Computed properties of HfTiW2As4 (Cm)

This crystal was derived from TiMoAs2 (Pmc21) by replacing Mo by W, then replacing 50% of the Ti by Hf in an ordered pattern.

The geometry is from r2SCAN (VASP, 450 eV cutoff) under symmetry constraints. Single-point runs followed with LDA (VASP). Values from PBEsol (GPAW) and the machine-learned potential PET-OMAD-S follow a separate relaxation.

Computing times, on virtual CPUs of a shared Intel Xeon server
Method | k-points | One run
r2SCAN (VASP) | 5×5×5 | not given
r2SCAN (GPAW) | 5×5×5 | 7.4 min on 8 CPUs
PBEsol (GPAW) | 5×5×5 | 2.8 min on 8 CPUs
LDA (VASP) | 5×5×5 | not given
LAK (VASP) | 5×5×5 | not given
MGGAC (VASP) | 5×5×5 | not given
PET-OMAD-S | n/a | under 1 s on 1 CPU
One run is the wall time to compute the 16-atom cell from scratch, at fixed geometry with those k-points, plus any analysis of its bands, orbitals and charges, which differs between methods.

The density of states is a broadened average over interpolated bands, and can be 20% or more from the value at the Fermi level itself.

The crystal is monoclinic, Cm (No. 8), with a = 12.436 Å, b = 6.919 Å, c = 8.969 Å, β = 133.9°. Its sites are Hf 2a (0.9672, 0, 0.934), 2a (0.2814, 0, 0.062); Ti 2a (0.4654, 0, 0.933), 2a (0.7850, 0, 0.071); As 2a (0.1845, 0, 0.668), 2a (0.6792, 0, 0.666), 2a (0.7614, 0, 0.328), 2a (0.2673, 0, 0.336), 4b (0.0563, 0.258, 0.814), 4b (0.4934, 0.251, 0.188); W 4b (0.2740, 0.251, 0.561), 4b (0.4625, 0.254, 0.439).

At 0 K, PET-OMAD-S finds no imaginary vibration in a supercell of 32 atoms. Its r2SCAN energy of mixing from TiWAs2 and HfWAs2 in the Pmc21 structure is +8 meV/atom.

Property | r2SCAN | PBEsol | PET-OMAD-S | LDA
Formation energy (eV/atom) | −0.517 | −0.491 | −0.473 | n/a
Volume per atom (Å³) | 17.39 | 16.97 | 17.01 | n/a
Bulk modulus (GPa) | n/a | n/a | 147 | n/a
Density of states within 0.4 eV of E_F (states/eV per atom) | 0.39 | 0.42 | n/a | 0.44

It has no band gap in r2SCAN, and the states at the Fermi level are mainly W d and Ti d.